Relaxed structures: InScO3

Biaxial strain was applied to InScO3 in the (0001) plane. Positive strain is tensile. The atoms and the rest of the lattice relaxed, so that the only stress is the imposed one.

InScO3 (P63/mmc), relaxed in PBEsol (GPAW):
{"group": "P6_3/mmc", "cell": {"a": 3.425, "c": 12.511}, "sites": [["In", "2a", 0, 0, 0], ["O", "2b", 0, 0, 0.25], ["O", "4f", "1/3", "2/3", 0.0817], ["Sc", "2c", "1/3", "2/3", 0.25]]}

InScO3 (P63/mmc), -1% biaxial strain in the (0001) plane, relaxed in PBEsol (GPAW):
{"group": "P6_3/mmc", "cell": {"a": 3.391, "c": 12.602}, "sites": [["In", "2a", 0, 0, 0], ["O", "2b", 0, 0, 0.25], ["O", "4f", "1/3", "2/3", 0.0825], ["Sc", "2c", "1/3", "2/3", 0.25]]}

InScO3 (P63/mmc), -0.5% biaxial strain in the (0001) plane, relaxed in PBEsol (GPAW):
{"group": "P6_3/mmc", "cell": {"a": 3.408, "c": 12.557}, "sites": [["In", "2a", 0, 0, 0], ["O", "2b", 0, 0, 0.25], ["O", "4f", "1/3", "2/3", 0.0821], ["Sc", "2c", "1/3", "2/3", 0.25]]}

InScO3 (P63/mmc), +0.5% biaxial strain in the (0001) plane, relaxed in PBEsol (GPAW):
{"group": "P6_3/mmc", "cell": {"a": 3.442, "c": 12.465}, "sites": [["In", "2a", 0, 0, 0], ["O", "2b", 0, 0, 0.25], ["O", "4f", "1/3", "2/3", 0.0813], ["Sc", "2c", "1/3", "2/3", 0.25]]}

InScO3 (P63/mmc), +1% biaxial strain in the (0001) plane, relaxed in PBEsol (GPAW):
{"group": "P6_3/mmc", "cell": {"a": 3.459, "c": 12.417}, "sites": [["In", "2a", 0, 0, 0], ["O", "2b", 0, 0, 0.25], ["O", "4f", "1/3", "2/3", 0.0809], ["Sc", "2c", "1/3", "2/3", 0.25]]}

InScO3 (P63/mmc), +1% biaxial strain in the (0001) plane, other dimensions held, relaxed in PBEsol (GPAW):
{"group": "P6_3/mmc", "cell": {"a": 3.459, "c": 12.511}, "sites": [["In", "2a", 0, 0, 0], ["O", "2b", 0, 0, 0.25], ["O", "4f", "1/3", "2/3", 0.0812], ["Sc", "2c", "1/3", "2/3", 0.25]]}
